Relaxed structures: CaB4O7

In CaB4O7, one B atom in 16 (site 2 of 2) was replaced by Zn, Ga or Cd. All runs used one cell of 48 atoms, in which the atoms and the lattice relaxed.

CaB4O7 (Pmn21), relaxed in HSE06:
{"group": "Pmn2_1", "cell": {"a": 10.603, "b": 4.367, "c": 4.188}, "sites": [["B", "4b", 0.1208, 0.6736, 0.4871], ["B", "4b", 0.2493, 0.8227, 0.0105], ["Ca", "2a", 0, 0.1932, 0.9875], ["O", "2a", 0, 0.7801, 0.5967], ["O", "4b", 0.134, 0.7258, 0.1481], ["O", "4b", 0.1388, 0.3534, 0.5628], ["O", "4b", 0.2238, 0.8646, 0.6525]]}

CaB4O7 (Pmn21), relaxed in PBEsol:
{"group": "Pmn2_1", "cell": {"a": 10.588, "b": 4.364, "c": 4.188}, "sites": [["B", "4b", 0.1205, 0.6733, 0.4875], ["B", "4b", 0.2494, 0.8222, 0.0099], ["Ca", "2a", 0, 0.1926, 0.9901], ["O", "2a", 0, 0.7843, 0.5985], ["O", "4b", 0.1332, 0.7235, 0.146], ["O", "4b", 0.1374, 0.3516, 0.5651], ["O", "4b", 0.2252, 0.8623, 0.6503]]}

CaB4O7 (Pmn21), relaxed in r2SCAN:
{"group": "Pmn2_1", "cell": {"a": 10.583, "b": 4.367, "c": 4.192}, "sites": [["B", "4b", 0.1205, 0.6731, 0.4869], ["B", "4b", 0.2493, 0.8218, 0.0099], ["Ca", "2a", 0, 0.1955, 0.9936], ["O", "2a", 0, 0.7831, 0.5969], ["O", "4b", 0.1336, 0.7229, 0.1465], ["O", "4b", 0.1378, 0.3522, 0.564], ["O", "4b", 0.2251, 0.8629, 0.6506]]}

Zn substituting for B (site 2 of 2) in CaB4O7 (Pmn21), 1 in 16, spin-polarized, relaxed in HSE06:
48
Lattice="0.0132 4.4006 4.211 -0.0697 -4.4586 4.2715 10.7696 0.1011 -0.0721" pbc="T T T"
O 3.893 -1.365 1.363
O 8.373 0.657 1.43
O 6.891 -1.164 1.452
O 2.355 0.505 1.461
O 10.716 1.073 1.62
O 1.434 -1.657 1.79
O 9.261 -1.494 1.91
B 2.678 -0.945 2.019
Ca 5.404 0.701 1.981
B 8.069 -0.717 2.073
B 1.318 1.431 2.06
B 9.376 1.539 2.123
O 2.949 -0.851 3.432
O 1.058 1.188 3.437
O 7.718 -0.49 3.547
O 9.271 1.287 3.54
O 9.278 -3.175 3.618
O 4.242 1.779 3.56
O 1.375 -3.164 3.727
O 5.328 -1.075 3.742
O 6.892 1.691 3.876
O 5.481 3.717 3.889
O 6.898 -2.777 3.992
B 8.03 0.877 4.13
B 4.217 3.055 4.13
B 8.05 -3.584 4.186
O 3.844 -2.931 4.16
Zn 2.814 0.91 4.204
B 6.737 3.079 4.226
Ca 10.681 3.461 4.249
B 2.608 -3.672 4.257
B 4.009 -1.482 4.257
B 6.627 -1.382 4.275
Ca -0.001 -0.882 4.389
O 3.884 -1.01 5.629
O 6.761 -1.063 5.676
O 8.335 0.669 5.663
O 2.236 0.544 5.912
O 9.162 -1.53 6.049
O 10.697 1.014 5.956
O 1.519 -1.66 6.058
B 2.656 -0.778 6.325
B 7.997 -0.695 6.256
B 9.425 1.482 6.408
Ca 5.351 0.971 6.497
B 1.223 1.379 6.505
O 2.948 -0.617 7.814
O 7.766 -0.539 7.788

Zn substituting for B (site 2 of 2) in CaB4O7 (Pmn21), 1 in 16, spin-polarized, relaxed in PBEsol:
48
Lattice="0.038 4.3926 4.2217 -0.0432 -4.4308 4.2613 10.7352 0.0993 -0.0072" pbc="T T T"
O 3.909 -1.359 1.419
O 6.865 -1.188 1.489
O 2.368 0.515 1.514
O 8.323 0.66 1.467
O 10.682 1.08 1.6
O 1.431 -1.634 1.834
O 9.264 -1.481 1.896
Ca 5.448 0.727 1.975
B 2.678 -0.915 2.068
B 8.062 -0.72 2.092
B 1.239 1.421 2.127
B 9.392 1.527 2.137
O 2.939 -0.831 3.497
O 1.09 1.222 3.527
O 9.247 -3.12 3.641
O 7.723 -0.506 3.582
O 9.279 1.277 3.57
O 4.278 1.763 3.618
O 1.388 -3.167 3.75
O 5.322 -1.024 3.768
O 6.877 1.676 3.895
O 5.487 3.725 3.925
O 6.852 -2.772 4.03
B 8.035 -3.559 4.216
O 3.868 -2.927 4.155
B 8.041 0.87 4.161
Zn 2.787 0.967 4.217
B 4.23 3.069 4.194
B 2.623 -3.657 4.297
B 4.017 -1.472 4.284
B 6.622 -1.36 4.304
B 6.745 3.069 4.262
Ca 10.736 3.529 4.301
Ca 0.042 -0.864 4.373
O 3.913 -1.078 5.694
O 6.751 -1.048 5.717
O 8.334 0.686 5.695
O 2.34 0.573 5.964
O 10.723 0.985 6.029
O 1.511 -1.619 6.089
O 9.171 -1.505 6.059
B 8.008 -0.685 6.285
B 2.675 -0.79 6.361
B 9.441 1.493 6.437
Ca 5.385 0.994 6.517
B 1.266 1.384 6.528
O 7.794 -0.532 7.825
O 2.972 -0.635 7.87

Zn substituting for B (site 2 of 2) in CaB4O7 (Pmn21), 1 in 16, spin-polarized, relaxed in r2SCAN:
48
Lattice="0.0249 4.3952 4.2242 -0.0445 -4.4408 4.2716 10.7259 0.0851 -0.0255" pbc="T T T"
O 3.89 -1.374 1.4
O 6.862 -1.202 1.482
O 2.36 0.511 1.502
O 8.318 0.646 1.461
O 10.671 1.069 1.614
O 1.424 -1.641 1.838
O 9.251 -1.499 1.901
Ca 5.438 0.734 1.958
B 2.672 -0.929 2.062
B 8.052 -0.737 2.089
B 1.255 1.428 2.116
B 9.376 1.517 2.14
O 2.943 -0.838 3.483
O 1.108 1.232 3.517
O 9.238 -3.138 3.641
O 7.717 -0.519 3.58
O 9.261 1.27 3.57
O 4.244 1.764 3.598
O 1.383 -3.173 3.751
O 5.321 -1.045 3.767
O 6.865 1.663 3.898
O 5.469 3.704 3.92
O 6.853 -2.791 4.029
B 8.029 -3.577 4.216
O 3.858 -2.932 4.163
Zn 2.793 0.938 4.237
B 8.026 0.859 4.158
B 4.205 3.06 4.181
B 2.617 -3.662 4.297
B 4.014 -1.479 4.282
B 6.613 -1.382 4.304
B 6.727 3.055 4.261
Ca 10.706 3.527 4.277
Ca 0.015 -0.896 4.363
O 3.901 -1.054 5.679
O 6.744 -1.079 5.716
O 8.311 0.667 5.698
O 2.305 0.565 5.964
O 10.691 0.97 6.024
O 1.515 -1.632 6.083
O 9.154 -1.526 6.072
B 7.991 -0.708 6.288
B 2.667 -0.79 6.356
B 9.417 1.477 6.438
Ca 5.372 0.982 6.504
B 1.245 1.379 6.534
O 7.775 -0.55 7.83
O 2.957 -0.636 7.865

Cd substituting for B (site 2 of 2) in CaB4O7 (Pmn21), 1 in 16, spin-polarized, relaxed in HSE06:
48
Lattice="0.0295 4.4451 4.2779 -0.0509 -4.4281 4.2606 10.9167 0.0971 -0.0276" pbc="T T T"
O 4.124 -1.147 1.439
O 2.333 0.42 1.392
O 6.987 -1.07 1.457
O 8.461 0.768 1.451
O 10.799 1.21 1.486
O 9.354 -1.385 1.851
B 2.82 -0.946 2.009
B 8.165 -0.611 2.083
B 1.201 1.12 2.095
B 9.511 1.599 2.145
Ca 5.553 0.819 2.204
O 1.596 2.485 2.42
O 0.921 0.315 3.26
O 2.989 -0.792 3.432
O 9.364 -2.986 3.61
O 7.798 -0.363 3.556
O 9.479 1.337 3.555
O 1.445 -3.194 3.672
O 5.366 -0.982 3.874
O 7.13 1.856 3.903
O 5.66 3.835 3.896
O 3.883 -2.905 4.034
O 6.985 -2.644 4.027
O 4.573 1.791 3.971
B 2.697 -3.695 4.196
B 8.152 -3.427 4.193
B 8.224 0.986 4.158
Cd 2.638 1.284 4.227
B 4.018 -1.475 4.295
B 6.701 -1.265 4.344
B 4.475 3.15 4.285
B 6.915 3.227 4.28
Ca 10.733 3.737 4.319
Ca 0.09 -1.147 4.717
O 3.821 -1.247 5.712
O 6.892 -0.914 5.73
O 8.487 0.801 5.702
O 1.993 0.193 5.923
O 1.754 2.579 5.894
O 9.277 -1.408 6.134
O 10.823 1.159 6.059
B 8.134 -0.543 6.303
B 2.679 -0.924 6.481
Ca 5.529 1.178 6.512
B 1.262 1.307 6.53
B 9.553 1.661 6.461
O 3.135 -0.582 7.877
O 7.935 -0.341 7.851

Cd substituting for B (site 2 of 2) in CaB4O7 (Pmn21), 1 in 16, spin-polarized, relaxed in PBEsol:
48
Lattice="0.0655 4.4173 4.2721 -0.0297 -4.3932 4.2468 10.8911 0.1148 0.0457" pbc="T T T"
O 4.096 -1.1 1.538
O 6.981 -1.123 1.493
O 2.348 0.501 1.513
O 8.43 0.728 1.476
O 10.774 1.186 1.519
O 1.629 -1.733 1.717
O 9.398 -1.404 1.866
B 2.774 -0.881 2.099
B 8.181 -0.653 2.099
B 1.136 1.272 2.15
B 9.5 1.579 2.146
Ca 5.596 0.821 2.232
O 0.9 0.786 3.459
O 9.366 -3.001 3.629
O 2.961 -0.813 3.551
O 7.814 -0.412 3.584
O 9.435 1.341 3.569
O 1.434 -3.188 3.727
O 3.155 3.734 3.718
O 5.374 -0.977 3.873
O 7.087 1.793 3.913
O 5.653 3.8 3.943
O 6.962 -2.67 4.047
O 3.891 -2.918 4.052
Cd 2.712 1.285 4.131
O 4.638 1.745 4.143
B 8.148 -3.442 4.208
B 8.216 0.952 4.181
B 2.68 -3.669 4.279
B 4.054 -1.482 4.337
B 6.919 3.173 4.308
Ca 10.827 3.728 4.311
B 6.709 -1.278 4.354
B 4.468 3.144 4.392
Ca 0.089 -1.073 4.509
O 8.514 0.786 5.715
O 3.913 -1.294 5.779
O 6.88 -0.919 5.751
O 2.372 0.445 6.018
O 9.282 -1.407 6.082
O 10.921 1.061 6.123
B 8.147 -0.561 6.307
O 1.49 -1.685 6.408
B 2.738 -0.862 6.457
Ca 5.507 1.14 6.524
B 1.363 1.346 6.549
B 9.627 1.603 6.471
O 7.963 -0.385 7.86

Cd substituting for B (site 2 of 2) in CaB4O7 (Pmn21), 1 in 16, spin-polarized, relaxed in r2SCAN:
48
Lattice="0.0628 4.421 4.2712 -0.0285 -4.4023 4.2515 10.8958 0.11 0.0437" pbc="T T T"
O 4.097 -1.106 1.533
O 6.992 -1.126 1.497
O 2.345 0.496 1.507
O 8.435 0.73 1.479
O 10.776 1.185 1.52
O 1.644 -1.749 1.713
O 9.399 -1.407 1.873
B 2.781 -0.891 2.097
B 8.184 -0.657 2.105
B 1.136 1.256 2.141
B 9.501 1.579 2.15
Ca 5.598 0.836 2.212
O 0.894 0.743 3.44
O 2.969 -0.81 3.545
O 9.362 -2.997 3.634
O 7.823 -0.413 3.588
O 9.441 1.342 3.571
O 1.444 -3.191 3.724
O 3.159 3.748 3.71
O 5.379 -0.98 3.888
O 7.102 1.797 3.922
O 5.66 3.797 3.952
O 3.892 -2.918 4.059
O 6.968 -2.674 4.055
Cd 2.698 1.292 4.13
O 4.631 1.749 4.133
B 8.15 -3.444 4.213
B 8.223 0.954 4.183
B 2.687 -3.675 4.277
B 4.055 -1.484 4.339
B 6.925 3.173 4.314
Ca 10.805 3.722 4.281
B 6.709 -1.286 4.361
B 4.479 3.139 4.391
Ca 0.082 -1.113 4.497
O 8.516 0.779 5.719
O 3.906 -1.293 5.779
O 6.891 -0.932 5.757
O 2.341 0.419 6.006
O 9.285 -1.415 6.098
O 10.917 1.064 6.133
B 8.152 -0.567 6.311
O 1.496 -1.715 6.443
B 2.736 -0.867 6.463
Ca 5.508 1.121 6.509
B 1.361 1.338 6.55
B 9.627 1.605 6.477
O 7.968 -0.386 7.867
